Computed properties of HgZnSe2 (P-3m1)

This crystal was built from HgZnTe2 (C2/m; itself made from HgTe by substitution) by replacing Te by Se.

VASP relaxed the cell in rev-vdW-DF2, with PBE PAW potentials (Zn, Se, Hg), a 450 eV cutoff, Gaussian smearing of 0.02 eV. That geometry also served for the hybrid HSE06 (VASP). A copy was also relaxed with the machine-learned potential PET-OMAD-S+D3(BJ).

Computing times, on virtual CPUs of a shared Intel Xeon server
Method | k-points | One run
rev-vdW-DF2 (VASP) | 7×7×2 | 2.6 min on 1 CPU
r2SCAN+D3(BJ) (VASP) | 7×7×2 | 9.7 min on 1 CPU
HSE06 (VASP) | 4×4×1 | 4.8 min on 1 CPU
PET-OMAD-S+D3(BJ) | n/a | under 1 s on 1 CPU
One run is the wall time to compute the 8-atom cell from scratch, at fixed geometry with those k-points, plus any analysis of its bands, orbitals and charges, which differs between methods.

A machine-learned potential finds that this structure, once disturbed, distorts and gains at least 47 meV per atom. Spin-orbit coupling is left out of the properties listed below, though the crystal holds Hg.

The crystal is trigonal (P-3m1). Its primitive cell in extended XYZ format, in Å:
8
Lattice="3.6917 -2.1314 0 3.6917 2.1314 0 0.0001 0 13.2996" pbc="T T T"
Zn 2.461 0 5.628
Zn 4.922 0 7.672
Se 4.922 0 5.051
Se 2.461 0 2.029
Se 4.922 0 11.271
Se 2.461 0 8.248
Hg 4.922 0 1.104
Hg 2.461 0 12.196

At 0 K, rev-vdW-DF2 finds no imaginary vibration at the zone centre, though PET-OMAD-S+D3(BJ) finds it unstable, with imaginary vibration in a supercell of 32 atoms (down to 30i cm⁻¹).

Band gap (eV): rev-vdW-DF2 gives 0.25, HSE06 gives 1.21
Formation energy (eV/atom): rev-vdW-DF2 gives −0.262, PET-OMAD-S+D3(BJ) gives −0.228
Volume per atom (Å³): rev-vdW-DF2 gives 26.16, PET-OMAD-S+D3(BJ) gives 23.66
Bulk modulus (GPa): PET-OMAD-S+D3(BJ) gives 34

The rev-vdW-DF2 gap is so narrow that the bands may be crossed or inverted.